Relaxed structures: ScHf2N3

In ScHf2N3, every Hf atom was replaced by Ti or Zr. Each began in the structure of ScHf2N3, and the atoms and the lattice relaxed within its symmetry.

ScHf2N3 (P-3m1), relaxed in SOGGA (VASP):
{"group": "P-3m1", "cell": {"a": 3.164, "c": 7.751}, "sites": [["Hf", "2d", "1/3", "2/3", 0.3321], ["N", "1b", 0, 0, 0.5], ["N", "2d", "1/3", "2/3", 0.8305], ["Sc", "1a", 0, 0, 0]]}

ScHf2N3 (P-3m1), relaxed in AM05 (Quantum ESPRESSO):
{"group": "P-3m1", "cell": {"a": 3.172, "c": 7.77}, "sites": [["Hf", "2d", "1/3", "2/3", 0.332], ["N", "1b", 0, 0, 0.5], ["N", "2d", "1/3", "2/3", 0.8311], ["Sc", "1a", 0, 0, 0]]}

ScHf2N3 (P-3m1), relaxed in HISS+SOC (our DFT code):
{"group": "P-3m1", "cell": {"a": 3.176, "c": 7.803}, "sites": [["Hf", "2d", "1/3", "2/3", 0.3328], ["N", "1b", 0, 0, 0.5], ["N", "2d", "1/3", "2/3", 0.8319], ["Sc", "1a", 0, 0, 0]]}

ScTi2N3 (P-3m1), relaxed in SOGGA (VASP):
{"group": "P-3m1", "cell": {"a": 3.024, "c": 7.406}, "sites": [["N", "1b", 0, 0, 0.5], ["N", "2d", "1/3", "2/3", 0.8213], ["Sc", "1a", 0, 0, 0], ["Ti", "2d", "1/3", "2/3", 0.3406]]}

ScTi2N3 (P-3m1), relaxed in AM05 (Quantum ESPRESSO):
{"group": "P-3m1", "cell": {"a": 3.028, "c": 7.416}, "sites": [["N", "1b", 0, 0, 0.5], ["N", "2d", "1/3", "2/3", 0.8217], ["Sc", "1a", 0, 0, 0], ["Ti", "2d", "1/3", "2/3", 0.3407]]}

ScTi2N3 (P-3m1), relaxed in HISS+SOC (our DFT code):
{"group": "P-3m1", "cell": {"a": 3.029, "c": 7.395}, "sites": [["N", "1b", 0, 0, 0.5], ["N", "2d", "1/3", "2/3", 0.8225], ["Sc", "1a", 0, 0, 0], ["Ti", "2d", "1/3", "2/3", 0.3436]]}

ScZr2N3 (P-3m1), relaxed in SOGGA (VASP):
{"group": "P-3m1", "cell": {"a": 3.194, "c": 7.827}, "sites": [["N", "1b", 0, 0, 0.5], ["N", "2d", "1/3", "2/3", 0.835], ["Sc", "1a", 0, 0, 0], ["Zr", "2d", "1/3", "2/3", 0.3323]]}

ScZr2N3 (P-3m1), relaxed in AM05 (Quantum ESPRESSO):
{"group": "P-3m1", "cell": {"a": 3.199, "c": 7.838}, "sites": [["N", "1b", 0, 0, 0.5], ["N", "2d", "1/3", "2/3", 0.8352], ["Sc", "1a", 0, 0, 0], ["Zr", "2d", "1/3", "2/3", 0.3325]]}

ScZr2N3 (P-3m1), relaxed in r2SCAN+SOC (our DFT code):
{"group": "P-3m1", "cell": {"a": 3.222, "c": 7.895}, "sites": [["N", "1b", 0, 0, 0.5], ["N", "2d", "1/3", "2/3", 0.8352], ["Sc", "1a", 0, 0, 0], ["Zr", "2d", "1/3", "2/3", 0.3326]]}

ScZr2N3 (P-3m1), relaxed in HSE06 (our DFT code):
{"group": "P-3m1", "cell": {"a": 3.206, "c": 7.869}, "sites": [["N", "1b", 0, 0, 0.5], ["N", "2d", "1/3", "2/3", 0.8353], ["Sc", "1a", 0, 0, 0], ["Zr", "2d", "1/3", "2/3", 0.3334]]}

ScZr2N3 (P-3m1), relaxed in HISS+SOC (our DFT code):
{"group": "P-3m1", "cell": {"a": 3.201, "c": 7.853}, "sites": [["N", "1b", 0, 0, 0.5], ["N", "2d", "1/3", "2/3", 0.8355], ["Sc", "1a", 0, 0, 0], ["Zr", "2d", "1/3", "2/3", 0.3342]]}

ScTi2N3 (P-3m1), held on the lattice of ScHf2N3, relaxed in SOGGA (VASP):
{"group": "P-3m1", "cell": {"a": 3.164, "c": 7.751}, "sites": [["N", "1b", 0, 0, 0.5], ["N", "2d", "1/3", "2/3", 0.8211], ["Sc", "1a", 0, 0, 0], ["Ti", "2d", "1/3", "2/3", 0.3421]]}

ScTi2N3 (P-3m1), held on the lattice of ScHf2N3, relaxed in AM05 (Quantum ESPRESSO):
{"group": "P-3m1", "cell": {"a": 3.172, "c": 7.77}, "sites": [["N", "1b", 0, 0, 0.5], ["N", "2d", "1/3", "2/3", 0.8215], ["Sc", "1a", 0, 0, 0], ["Ti", "2d", "1/3", "2/3", 0.3424]]}

ScTi2N3 (P-3m1), held on the lattice of ScHf2N3, relaxed in HISS+SOC (our DFT code):
{"group": "P-3m1", "cell": {"a": 3.177, "c": 7.802}, "sites": [["N", "1b", 0, 0, 0.5], ["N", "2d", "1/3", "2/3", 0.8227], ["Sc", "1a", 0, 0, 0], ["Ti", "2d", "1/3", "2/3", 0.3461]]}
